Relaxed structures: SiC

One point defect at a time was put into SiC: C vacancy (site 1 of 2); C vacancy (site 2 of 2); C interstitial. The perfect cell has 72 atoms. Its lattice was held, and the atoms relaxed.

A neutral C vacancy (site 1 of 2) in SiC (P63mc), 72-atom cell, spin-polarized, relaxed in PBE:
{"group": "P3m1", "cell": {"a": 9.282, "c": 10.129}, "sites": [["C", "1b", "1/3", "2/3", 0.7502], ["C", "1c", "2/3", "1/3", 0.7496], ["C", "3d", 0.1109, 0.5555, 0.0003], ["C", "3d", 0.111, 0.5555, 0.5008], ["C", "3d", 0.111, 0.222, 0.4987], ["C", "3d", 0.1119, 0.2237, 0.0016], ["C", "3d", 0.2225, 0.1112, 0.2495], ["C", "3d", 0.2225, 0.445, 0.2502], ["C", "3d", 0.4443, 0.2222, 0.5005], ["C", "3d", 0.4445, 0.2222, 0.0005], ["C", "3d", 0.5555, 0.1111, 0.2499], ["C", "6e", 0.3321, 0.0005, 0.7502], ["Si", "1a", 0, 0, 0.9409], ["Si", "1b", "1/3", "2/3", 0.9382], ["Si", "1c", "2/3", "1/3", 0.9378], ["Si", "3d", 0.109, 0.2179, 0.6858], ["Si", "3d", 0.1112, 0.2224, 0.1885], ["Si", "3d", 0.1112, 0.5556, 0.1879], ["Si", "3d", 0.1119, 0.556, 0.6877], ["Si", "3d", 0.2225, 0.1112, 0.4371], ["Si", "3d", 0.2225, 0.445, 0.438], ["Si", "3d", 0.4442, 0.2221, 0.6878], ["Si", "3d", 0.4446, 0.2223, 0.1878], ["Si", "3d", 0.5556, 0.1112, 0.4378], ["Si", "6e", 0.333, 0, 0.9381]]}

A neutral C vacancy (site 2 of 2) in SiC (P63mc), 72-atom cell, spin-polarized, relaxed in PBE:
{"group": "P3m1", "cell": {"a": 9.282, "c": 10.129}, "sites": [["C", "1a", 0, 0, 0.0006], ["C", "1a", 0, 0, 0.5005], ["C", "1b", "1/3", "2/3", 0.0005], ["C", "1c", "2/3", "1/3", 0.0001], ["C", "1c", "2/3", "1/3", 0.5006], ["C", "3d", 0.1111, 0.2222, 0.25], ["C", "3d", 0.1114, 0.5557, 0.2503], ["C", "3d", 0.2221, 0.4443, 0.7487], ["C", "3d", 0.2222, 0.1111, 0.7499], ["C", "3d", 0.4445, 0.2223, 0.2497], ["C", "3d", 0.5555, 0.111, 0.7497], ["C", "6e", 0.0001, 0.3328, 0.5008], ["C", "6e", 0.0003, 0.3336, 0.0004], ["Si", "1a", 0, 0, 0.188], ["Si", "1a", 0, 0, 0.6879], ["Si", "1b", "1/3", "2/3", 0.1883], ["Si", "1b", "1/3", "2/3", 0.6844], ["Si", "1c", "2/3", "1/3", 0.1874], ["Si", "1c", "2/3", "1/3", 0.688], ["Si", "3d", 0.111, 0.222, 0.4379], ["Si", "3d", 0.1122, 0.5561, 0.4393], ["Si", "3d", 0.2221, 0.1111, 0.9378], ["Si", "3d", 0.2224, 0.4449, 0.9376], ["Si", "3d", 0.4452, 0.2226, 0.4371], ["Si", "3d", 0.5555, 0.111, 0.9379], ["Si", "6e", 0.0001, 0.3333, 0.1882], ["Si", "6e", 0.3334, 0.0002, 0.6878]]}

A neutral C interstitial in SiC (P63mc), 72-atom cell, spin-polarized, relaxed in PBE:
73
Lattice="9.2824 0 0 -4.6412 8.0388 0 0 0 10.1293" pbc="T T T"
C 1.528 2.669 0.047
C 4.633 2.678 0.005
C -0.005 5.357 0.008
C 3.089 5.353 0.005
C -1.552 8.036 0.008
C 1.537 8.033 0.006
Si 7.533 2.704 1.764
Si 4.561 7.852 1.764
Si 3.083 0.009 1.902
Si 4.642 2.684 1.901
Si 1.72 2.779 1.934
Si 0.002 5.345 1.902
Si -3.094 5.359 1.891
Si 3.099 5.358 1.901
Si 1.522 8.024 1.908
C -0.453 1.525 2.096
C 3.16 1.787 2.546
C 6.122 1.776 2.536
C -1.551 4.434 2.506
C 1.58 4.523 2.546
C 4.647 4.469 2.525
C -0.027 7.13 2.53
C 3.051 7.093 2.536
C -3.124 7.159 2.506
C 0.451 2.047 2.97
Si 6.207 1.791 4.438
Si -1.531 4.449 4.42
Si 4.655 4.474 4.433
Si -0.003 7.144 4.431
Si -3.101 7.168 4.42
Si 3.107 7.16 4.438
Si 3.117 1.801 4.46
Si 1.572 4.478 4.46
Si 0.101 1.845 4.693
C -3.074 5.371 5.039
C 0.009 0.006 5.103
C 3.095 0.006 5.065
C 6.189 0 5.056
C -1.537 2.684 5.103
C 4.666 2.69 5.074
C 0.006 5.357 5.065
C 3.115 5.375 5.074
C 1.65 2.739 5.212
Si -3.087 5.363 6.932
Si 3.092 0.004 6.968
Si 4.642 2.686 6.964
Si 7.728 2.687 6.992
Si 0.002 5.355 6.968
Si 3.1 5.356 6.964
Si 1.544 8.037 6.956
Si 4.644 8.028 6.992
Si 1.59 2.704 7.051
C 1.551 0.897 7.617
C 4.642 0.896 7.591
C 7.727 0.888 7.582
C 0.006 3.574 7.617
C 3.122 3.589 7.644
C 6.175 3.59 7.565
C 4.649 6.232 7.565
C -1.546 6.253 7.589
C 1.55 6.252 7.591
Si 6.148 3.591 9.444
Si 4.636 6.208 9.444
Si 1.537 0.876 9.516
Si 4.633 0.892 9.498
Si 7.714 0.881 9.472
Si -0.02 3.573 9.516
Si 3.09 3.571 9.521
Si -1.552 6.249 9.495
Si 1.542 6.246 9.498
C 7.667 2.697 10.033
C 4.622 7.97 10.033
C 6.181 5.355 10.12
